Trigonal TlCdRhI6 from first principles

TlCdRhI6 was derived from TlCdRhCl6 (P312) by replacing Cl by I.

Method
Structure relaxed by HSE06 in our DFT code. Relaxed separately: r2SCAN (our DFT code) and the machine-learned potential PET-MAD-S 1.6.

Computing times, on virtual CPUs of a shared AMD EPYC server
Method | k-points | One run
HSE06 (our DFT code) | 5×5×4 | 60 s on 8 CPUs
r2SCAN (our DFT code) | 5×5×4 | 1.7 min on 1 CPU
SCAN (GPAW) | 5×5×4 | not given
rMS-RPBEl (VASP) | 5×5×4 | not given
r2SCANh (VASP) | 3×3×2 | not given
PET-MAD-S 1.6 | n/a | under 1 s on 1 CPU
One run is the wall time to compute the 9-atom cell from scratch, at fixed geometry with those k-points, plus any analysis of its bands, orbitals and charges, which differs between methods.

Spin-orbit coupling is left out of the properties listed below, though the crystal holds I and Tl. The formation energy's elemental references include the I2 molecule.

Structure
The crystal is trigonal (P312). Its primitive cell in extended XYZ format, in Å:
9
Lattice="3.6996 0 6.4078 -7.3991 0 0 0 -7.6539 0" pbc="T T T"
I 1.18 -5.399 2.45
I 0.988 -5.399 6.205
I -2.168 -5.399 4.161
I -0.988 -2.255 6.205
I 2.168 -2.255 4.161
I -1.18 -2.255 2.45
Rh 0 -3.827 4.272
Cd -3.7 -3.827 2.136
Tl 0 0 0

Stability
At 0 K, HSE06 finds no imaginary vibration at the zone centre, though PBEsol in our DFT code finds a vibration that is very soft or unstable.

Properties
Property | Method and value
Band gap (eV) | HSE06 gives 1.94, r2SCAN gives 1.29
Formation energy (eV/atom) | HSE06 gives −0.660, r2SCAN gives −0.679, PET-MAD-S 1.6 gives −0.667
Volume per atom (Å³) | HSE06 gives 40.32, r2SCAN gives 39.55, PET-MAD-S 1.6 gives 39.81
Bulk modulus (GPa) | PET-MAD-S 1.6 gives 14
Harmonic-mean electron mass (m_e) | r2SCAN gives 0.710

In HSE06 the gap is indirect. rMS-RPBEl in the program VASP disagrees on the formation energy, giving −0.409 eV/atom. Local-orbital PBEsol in the program SIESTA disagrees on the volume per atom, giving 36.36 Å³.